Relaxed structures: Fe8Co7Ni

Hydrostatic pressure was applied to Fe8Co7Ni. The atoms and the lattice relaxed at each pressure.

Fe8Co7Ni (P4/mmm), at 3 GPa, spin-polarized, relaxed in PBE (VASP):
{"group": "P4/mmm", "cell": {"a": 2.833, "c": 22.612}, "sites": [["Co", "1d", 0.5, 0.5, 0.5], ["Co", "2h", 0.5, 0.5, 0.1245], ["Co", "2h", 0.5, 0.5, 0.2498], ["Co", "2h", 0.5, 0.5, 0.3749], ["Fe", "2g", 0, 0, 0.063], ["Fe", "2g", 0, 0, 0.1872], ["Fe", "2g", 0, 0, 0.3123], ["Fe", "2g", 0, 0, 0.4375], ["Ni", "1c", 0.5, 0.5, 0]]}

Fe8Co7Ni (P4/mmm), at 6 GPa, spin-polarized, relaxed in PBE (VASP):
{"group": "P4/mmm", "cell": {"a": 2.821, "c": 22.484}, "sites": [["Co", "1d", 0.5, 0.5, 0.5], ["Co", "2h", 0.5, 0.5, 0.1244], ["Co", "2h", 0.5, 0.5, 0.2498], ["Co", "2h", 0.5, 0.5, 0.3749], ["Fe", "2g", 0, 0, 0.0629], ["Fe", "2g", 0, 0, 0.1872], ["Fe", "2g", 0, 0, 0.3123], ["Fe", "2g", 0, 0, 0.4375], ["Ni", "1c", 0.5, 0.5, 0]]}

Fe8Co7Ni (P4/mmm), at 9 GPa, spin-polarized, relaxed in PBE (VASP):
{"group": "P4/mmm", "cell": {"a": 2.809, "c": 22.366}, "sites": [["Co", "1d", 0.5, 0.5, 0.5], ["Co", "2h", 0.5, 0.5, 0.1244], ["Co", "2h", 0.5, 0.5, 0.2497], ["Co", "2h", 0.5, 0.5, 0.3748], ["Fe", "2g", 0, 0, 0.0629], ["Fe", "2g", 0, 0, 0.1871], ["Fe", "2g", 0, 0, 0.3123], ["Fe", "2g", 0, 0, 0.4375], ["Ni", "1c", 0.5, 0.5, 0]]}
